Relaxed structures: NaO

In NaO, every Na atom was replaced by Li or K. Each began in the structure of NaO, and the atoms and the lattice relaxed within its symmetry.

NaO (P-62m), relaxed in PBE (VASP):
{"group": "P-62m", "cell": {"a": 6.279, "c": 4.508}, "sites": [["Na", "3f", 0, 0.3653, 0], ["Na", "3g", 0, 0.6996, 0.5], ["O", "2e", 0, 0, 0.1706], ["O", "4h", "1/3", "2/3", 0.3275]]}

NaO (P-62m), relaxed in LAK (VASP):
{"group": "P-62m", "cell": {"a": 6.109, "c": 4.396}, "sites": [["Na", "3f", 0, 0.364, 0], ["Na", "3g", 0, 0.6999, 0.5], ["O", "2e", 0, 0, 0.1745], ["O", "4h", "1/3", "2/3", 0.3231]]}

LiO (P-62m), relaxed in PBE (VASP):
{"group": "P-62m", "cell": {"a": 5.384, "c": 3.996}, "sites": [["Li", "3f", 0, 0.3545, 0], ["Li", "3g", 0, 0.6886, 0.5], ["O", "2e", 0, 0, 0.1907], ["O", "4h", "1/3", "2/3", 0.308]]}

LiO (P-62m), relaxed in PBEsol (GPAW):
{"group": "P-62m", "cell": {"a": 5.39, "c": 3.964}, "sites": [["Li", "3f", 0, 0.3585, 0], ["Li", "3g", 0, 0.6922, 0.5], ["O", "2e", 0, 0, 0.1888], ["O", "4h", "1/3", "2/3", 0.3096]]}

KO (P-62m), relaxed in PBE (VASP):
{"group": "P-62m", "cell": {"a": 7.143, "c": 5.141}, "sites": [["K", "3f", 0, 0.3655, 0], ["K", "3g", 0, 0.7038, 0.5], ["O", "2e", 0, 0, 0.1487], ["O", "4h", "1/3", "2/3", 0.3499]]}

KO (P-62m), relaxed in PBEsol (GPAW):
{"group": "P-62m", "cell": {"a": 6.975, "c": 5.024}, "sites": [["K", "3f", 0, 0.367, 0], ["K", "3g", 0, 0.7055, 0.5], ["O", "2e", 0, 0, 0.1489], ["O", "4h", "1/3", "2/3", 0.3497]]}

KO (P-62m), relaxed in LAK (VASP):
{"group": "P-62m", "cell": {"a": 7.013, "c": 5.044}, "sites": [["K", "3f", 0, 0.3707, 0], ["K", "3g", 0, 0.7084, 0.5], ["O", "2e", 0, 0, 0.1512], ["O", "4h", "1/3", "2/3", 0.3466]]}
